Relaxed structures: CaGa4O7

In CaGa4O7, one O atom in 14 (site 3 of 4) was replaced by H, As or Br. All runs used one cell of 24 atoms, in which the atoms and the lattice relaxed.

CaGa4O7 (C2/c), relaxed in r2SCAN+D3(BJ):
{"group": "C2/c", "cell": {"a": 13.065, "b": 9.095, "c": 5.602, "beta": 104.75}, "sites": [["Ca", "4e", 0, 0.207, 0.75], ["Ga", "8f", 0.1211, 0.4366, 0.2441], ["Ga", "8f", 0.1599, 0.0854, 0.3133], ["O", "4e", 0, 0.4638, 0.75], ["O", "8f", 0.1138, 0.25, 0.1341], ["O", "8f", 0.114, 0.0663, 0.5939], ["O", "8f", 0.1928, 0.4373, 0.5801]]}

CaGa4O7 (C2/c), relaxed in r2SCAN0:
{"group": "C2/c", "cell": {"a": 13.042, "b": 9.08, "c": 5.587, "beta": 104.87}, "sites": [["Ca", "4e", 0, 0.2068, 0.75], ["Ga", "8f", 0.1213, 0.4369, 0.2452], ["Ga", "8f", 0.1598, 0.0852, 0.3127], ["O", "4e", 0, 0.4651, 0.75], ["O", "8f", 0.114, 0.2505, 0.1374], ["O", "8f", 0.114, 0.0651, 0.5922], ["O", "8f", 0.1934, 0.4398, 0.5799]]}

H substituting for O (site 3 of 4) in CaGa4O7 (C2/c), 1 in 14, relaxed in r2SCAN:
24
Lattice="1.4556 0.0646 -5.5054 -6.5026 -4.6219 0.053 -6.4353 4.5247 -0.0368" pbc="T T T"
O -2.606 0.541 -5.086
O -3.686 -2.282 -4.867
O -10.132 -0.733 -4.803
Ga -0.858 0.83 -4.485
Ga -3.788 -0.602 -4.195
Ga -7.006 -0.557 -4.121
O -5.38 0.3 -4.124
Ca -5.354 2.604 -4.114
Ga -9.948 0.793 -3.774
O -7.029 -2.258 -3.506
O -0.49 -0.455 -3.19
O -8.134 0.601 -3.178
O -3.331 -0.588 -2.358
H -10.808 0.406 -2.186
O -4.467 2.252 -1.984
Ga -1.569 -0.767 -1.722
Ca -6.23 -2.671 -1.381
O -6.107 -0.365 -1.365
Ga -4.508 0.538 -1.416
Ga -7.698 0.552 -1.352
Ga -10.729 -0.84 -0.933
O -7.705 2.263 -0.76
O -1.335 0.624 -0.524
O -8.888 -0.575 -0.447

H substituting for O (site 3 of 4) in CaGa4O7 (C2/c), 1 in 14, relaxed in PBEsol:
24
Lattice="1.4687 0.0462 -5.4994 -6.5164 -4.6131 0.0494 -6.4666 4.5411 -0.0144" pbc="T T T"
O -2.609 0.549 -5.079
O -3.71 -2.292 -4.854
O -10.187 -0.721 -4.801
Ga -0.852 0.819 -4.477
Ga -3.801 -0.598 -4.196
Ga -7.012 -0.561 -4.088
O -5.392 0.321 -4.105
Ca -5.386 2.615 -4.098
Ga -9.961 0.79 -3.755
O -7.014 -2.271 -3.478
O -0.477 -0.476 -3.188
O -8.151 0.607 -3.155
O -3.347 -0.602 -2.353
H -10.825 0.433 -2.191
O -4.494 2.266 -1.993
Ga -1.574 -0.77 -1.724
Ca -6.261 -2.662 -1.355
Ga -4.522 0.545 -1.423
O -6.126 -0.37 -1.343
Ga -7.715 0.564 -1.321
Ga -10.757 -0.834 -0.918
O -7.74 2.279 -0.726
O -1.342 0.633 -0.529
O -8.916 -0.574 -0.426

H substituting for O (site 3 of 4) in CaGa4O7 (C2/c), 1 in 14, relaxed in r2SCAN+D3(BJ):
24
Lattice="1.4408 0.0782 -5.4894 -6.4763 -4.6249 0.0537 -6.3885 4.4981 -0.0532" pbc="T T T"
O -2.601 0.55 -5.076
O -3.658 -2.281 -4.877
O -10.077 -0.747 -4.792
Ga -0.855 0.837 -4.478
Ga -3.77 -0.608 -4.196
Ga -6.984 -0.559 -4.114
O -5.358 0.292 -4.118
Ca -5.311 2.586 -4.114
Ga -9.915 0.786 -3.772
O -7.014 -2.256 -3.498
O -0.48 -0.445 -3.185
O -8.103 0.605 -3.173
O -3.313 -0.608 -2.361
H -10.763 0.377 -2.171
O -4.431 2.235 -1.991
Ga -1.555 -0.767 -1.721
Ca -6.195 -2.678 -1.395
O -6.075 -0.38 -1.371
Ga -7.66 0.538 -1.354
Ga -4.481 0.524 -1.422
Ga -10.673 -0.865 -0.938
O -7.65 2.248 -0.763
O -8.841 -0.597 -0.455
O -1.324 0.631 -0.534

H substituting for O (site 3 of 4) in CaGa4O7 (C2/c), 1 in 14, relaxed in HSE06:
24
Lattice="1.4711 0.0461 -5.5137 -6.5289 -4.6132 0.049 -6.4868 4.5523 -0.0169" pbc="T T T"
O -2.61 0.532 -5.09
O -3.709 -2.277 -4.852
O -10.201 -0.706 -4.821
Ga -0.857 0.815 -4.488
Ga -3.803 -0.592 -4.188
Ga -7.025 -0.557 -4.111
O -5.401 0.304 -4.128
Ca -5.399 2.619 -4.109
Ga -9.982 0.801 -3.776
O -7.036 -2.266 -3.512
O -0.51 -0.483 -3.204
O -8.175 0.582 -3.17
O -3.349 -0.564 -2.353
H -10.868 0.439 -2.178
O -4.499 2.268 -1.974
Ga -1.582 -0.766 -1.726
Ca -6.272 -2.648 -1.356
O -6.144 -0.338 -1.363
Ga -4.534 0.551 -1.409
Ga -7.741 0.57 -1.343
Ga -10.779 -0.821 -0.922
O -7.764 2.283 -0.758
O -1.354 0.623 -0.524
O -8.94 -0.545 -0.427

As substituting for O (site 3 of 4) in CaGa4O7 (C2/c), 1 in 14, spin-polarized, relaxed in r2SCAN:
24
Lattice="1.5889 0.0519 -5.5369 -6.5843 -4.6241 0.1801 -6.6132 4.6659 0.0849" pbc="T T T"
O -2.558 0.5 -5.037
O -3.727 -2.24 -4.848
O -10.065 -0.76 -4.692
Ga -0.838 0.784 -4.352
Ga -3.738 -0.592 -4.089
O -5.328 0.329 -4.053
Ga -6.952 -0.517 -3.964
Ca -5.342 2.723 -4.011
Ga -9.916 0.872 -3.84
O -7.258 -2.208 -3.354
O -8.118 0.73 -3.182
O -0.51 -0.567 -3.122
O -3.292 -0.5 -2.27
As -4.626 -3.564 -2.004
O -4.436 2.239 -1.914
Ga -1.555 -0.789 -1.613
O -6.234 -0.188 -1.378
Ga -4.557 0.527 -1.337
Ga -7.849 0.686 -1.303
Ca -6.955 -2.296 -1.003
Ga -10.735 -0.88 -0.752
O -7.909 2.335 -0.589
O -8.827 -0.671 -0.341
O -1.364 0.504 -0.3

As substituting for O (site 3 of 4) in CaGa4O7 (C2/c), 1 in 14, spin-polarized, relaxed in PBEsol:
24
Lattice="1.5935 0.0561 -5.5298 -6.5651 -4.6379 0.1942 -6.5846 4.6668 0.0949" pbc="T T T"
O -2.534 0.493 -5.03
O -3.724 -2.256 -4.86
O -10.033 -0.786 -4.659
Ga -0.811 0.789 -4.343
Ga -3.715 -0.608 -4.09
O -5.295 0.343 -4.028
Ca -5.295 2.719 -3.989
Ga -6.919 -0.517 -3.92
Ga -9.901 0.859 -3.816
O -7.223 -2.218 -3.317
O -8.094 0.742 -3.159
O -0.461 -0.562 -3.109
O -3.272 -0.532 -2.265
As -4.635 -3.562 -1.983
O -4.398 2.235 -1.918
Ga -1.527 -0.789 -1.606
O -6.219 -0.203 -1.377
Ga -4.536 0.519 -1.344
Ga -7.836 0.691 -1.275
Ca -6.958 -2.291 -0.99
Ga -10.706 -0.889 -0.733
O -7.861 2.342 -0.553
O -8.794 -0.684 -0.313
O -1.343 0.52 -0.305

As substituting for O (site 3 of 4) in CaGa4O7 (C2/c), 1 in 14, spin-polarized, relaxed in r2SCAN+D3(BJ):
24
Lattice="1.5856 0.0517 -5.5198 -6.5546 -4.6129 0.184 -6.5821 4.6529 0.0897" pbc="T T T"
O -2.54 0.501 -5.02
O -3.706 -2.234 -4.839
O -10.015 -0.767 -4.668
Ga -0.826 0.782 -4.331
Ga -3.714 -0.592 -4.076
O -5.298 0.332 -4.042
Ca -5.315 2.716 -3.992
Ga -6.919 -0.513 -3.939
Ga -9.875 0.868 -3.824
O -7.234 -2.2 -3.332
O -8.08 0.741 -3.169
O -0.497 -0.571 -3.108
O -3.271 -0.506 -2.259
As -4.61 -3.548 -1.995
O -4.405 2.231 -1.911
Ga -1.54 -0.79 -1.601
O -6.206 -0.191 -1.382
Ga -4.532 0.524 -1.333
Ga -7.818 0.683 -1.291
Ca -6.935 -2.288 -0.994
Ga -10.688 -0.877 -0.745
O -7.879 2.324 -0.57
O -8.786 -0.676 -0.333
O -1.343 0.498 -0.289

As substituting for O (site 3 of 4) in CaGa4O7 (C2/c), 1 in 14, spin-polarized, relaxed in HSE06:
24
Lattice="1.5874 0.0505 -5.5463 -6.605 -4.6285 0.1713 -6.6398 4.6786 0.0768" pbc="T T T"
O -2.574 0.494 -5.05
O -3.747 -2.242 -4.848
O -10.112 -0.746 -4.718
Ga -0.848 0.784 -4.37
Ga -3.758 -0.59 -4.097
O -5.354 0.323 -4.063
Ga -6.982 -0.518 -3.983
Ca -5.364 2.722 -4.025
Ga -9.948 0.881 -3.863
O -7.273 -2.213 -3.379
O -8.156 0.714 -3.191
O -0.524 -0.564 -3.139
O -3.311 -0.495 -2.279
As -4.635 -3.579 -2.012
O -4.463 2.243 -1.915
Ga -1.567 -0.782 -1.627
O -6.26 -0.176 -1.378
Ga -4.576 0.528 -1.34
Ga -7.877 0.696 -1.313
Ca -6.96 -2.293 -1.017
Ga -10.77 -0.884 -0.761
O -7.933 2.352 -0.614
O -8.864 -0.652 -0.347
O -1.391 0.524 -0.326

As substituting for O (site 3 of 4) in CaGa4O7 (C2/c), 1 in 14, spin-polarized, relaxed in r2SCAN0:
24
Lattice="1.5837 0.0504 -5.5072 -6.5549 -4.6001 0.1803 -6.5878 4.6477 0.0865" pbc="T T T"
O -2.543 0.491 -5.011
O -3.706 -2.222 -4.805
O -10.019 -0.741 -4.671
Ga -0.835 0.78 -4.328
Ga -3.718 -0.581 -4.062
O -5.306 0.32 -4.032
Ca -5.323 2.715 -3.988
Ga -6.923 -0.51 -3.939
Ga -9.866 0.877 -3.824
O -7.225 -2.193 -3.347
O -8.089 0.714 -3.157
O -0.522 -0.561 -3.106
O -3.276 -0.486 -2.257
As -4.6 -3.556 -1.997
O -4.419 2.225 -1.892
Ga -1.551 -0.783 -1.604
O -6.208 -0.177 -1.37
Ga -4.536 0.521 -1.326
Ga -7.814 0.683 -1.291
Ca -6.916 -2.283 -0.994
Ga -10.682 -0.879 -0.743
O -7.88 2.325 -0.596
O -8.795 -0.652 -0.333
O -1.368 0.501 -0.3

Br substituting for O (site 3 of 4) in CaGa4O7 (C2/c), 1 in 14, relaxed in r2SCAN:
24
Lattice="1.5893 0.0338 -5.5215 -6.7159 -4.6609 0.1299 -6.7082 4.65 0.0757" pbc="T T T"
O -2.65 0.543 -5.077
O -3.904 -2.24 -4.813
O -10.354 -0.723 -4.748
Ga -0.903 0.776 -4.379
Ga -3.833 -0.543 -4.119
O -5.442 0.36 -4.134
Ga -9.938 0.898 -3.991
Ca -5.55 2.766 -4.032
Ga -7.017 -0.566 -3.893
O -7.333 -2.293 -3.357
O -0.616 -0.603 -3.175
O -8.281 0.669 -3.169
O -3.399 -0.527 -2.298
O -4.59 2.251 -1.951
Br -11.281 0.94 -1.918
Ga -1.643 -0.808 -1.656
O -6.35 -0.253 -1.495
Ga -4.674 0.505 -1.396
Ga -7.961 0.643 -1.264
Ca -7.047 -2.393 -1.046
Ga -10.803 -1.184 -0.597
O -8.068 2.315 -0.609
O -8.964 -0.75 -0.333
O -1.418 0.493 -0.341

Br substituting for O (site 3 of 4) in CaGa4O7 (C2/c), 1 in 14, relaxed in PBEsol:
24
Lattice="1.5968 0.0442 -5.5002 -6.7224 -4.6831 0.1454 -6.6926 4.6403 0.0803" pbc="T T T"
O -2.645 0.55 -5.058
O -3.913 -2.258 -4.803
O -10.357 -0.755 -4.702
Ga -0.888 0.785 -4.365
O -5.427 0.371 -4.167
Ga -3.822 -0.556 -4.109
Ca -5.52 2.765 -4.008
Ga -9.946 0.871 -3.943
Ga -6.987 -0.571 -3.796
O -7.328 -2.318 -3.304
O -0.592 -0.612 -3.174
O -8.283 0.675 -3.126
O -3.397 -0.559 -2.287
O -4.571 2.247 -1.951
Br -11.269 0.92 -1.867
Ga -1.627 -0.811 -1.656
O -6.352 -0.277 -1.566
Ga -4.669 0.498 -1.399
Ga -7.963 0.628 -1.208
Ca -7.069 -2.401 -1.017
Ga -10.792 -1.211 -0.567
O -8.046 2.315 -0.575
O -1.409 0.508 -0.354
O -8.948 -0.788 -0.292

Br substituting for O (site 3 of 4) in CaGa4O7 (C2/c), 1 in 14, relaxed in r2SCAN+D3(BJ):
24
Lattice="1.5874 0.0368 -5.4971 -6.6952 -4.6577 0.1356 -6.6773 4.6322 0.0795" pbc="T T T"
O -2.636 0.548 -5.054
O -3.889 -2.237 -4.797
O -10.313 -0.736 -4.715
Ga -0.893 0.778 -4.354
Ga -3.809 -0.545 -4.1
O -5.412 0.362 -4.147
Ga -9.904 0.885 -3.963
Ca -5.518 2.762 -4.012
Ga -6.976 -0.562 -3.836
O -7.315 -2.293 -3.326
O -0.61 -0.607 -3.16
O -8.251 0.676 -3.144
O -3.385 -0.54 -2.283
Br -11.242 0.927 -1.897
O -4.563 2.24 -1.948
Ga -1.631 -0.811 -1.644
O -6.328 -0.263 -1.535
Ga -4.655 0.498 -1.391
Ga -7.936 0.63 -1.236
Ca -7.035 -2.392 -1.029
Ga -10.756 -1.203 -0.579
O -8.042 2.3 -0.589
O -8.924 -0.767 -0.315
O -1.4 0.485 -0.331

Br substituting for O (site 3 of 4) in CaGa4O7 (C2/c), 1 in 14, relaxed in HSE06:
24
Lattice="1.5836 0.0287 -5.5384 -6.7246 -4.6586 0.1167 -6.7325 4.6702 0.0665" pbc="T T T"
O -2.658 0.523 -5.092
O -3.919 -2.243 -4.82
O -10.399 -0.709 -4.787
Ga -0.908 0.776 -4.404
Ga -3.857 -0.545 -4.132
O -5.471 0.344 -4.11
Ga -7.062 -0.567 -3.961
Ga -9.968 0.907 -4.028
Ca -5.579 2.748 -4.045
O -7.335 -2.292 -3.394
O -0.624 -0.6 -3.198
O -8.308 0.665 -3.2
O -3.407 -0.511 -2.312
Br -11.313 0.953 -1.945
O -4.608 2.258 -1.948
Ga -1.647 -0.796 -1.671
O -6.362 -0.225 -1.441
Ga -4.681 0.512 -1.396
Ga -7.979 0.668 -1.301
Ca -7.041 -2.373 -1.072
Ga -10.84 -1.158 -0.622
O -8.072 2.345 -0.642
O -8.995 -0.722 -0.367
O -1.449 0.525 -0.377
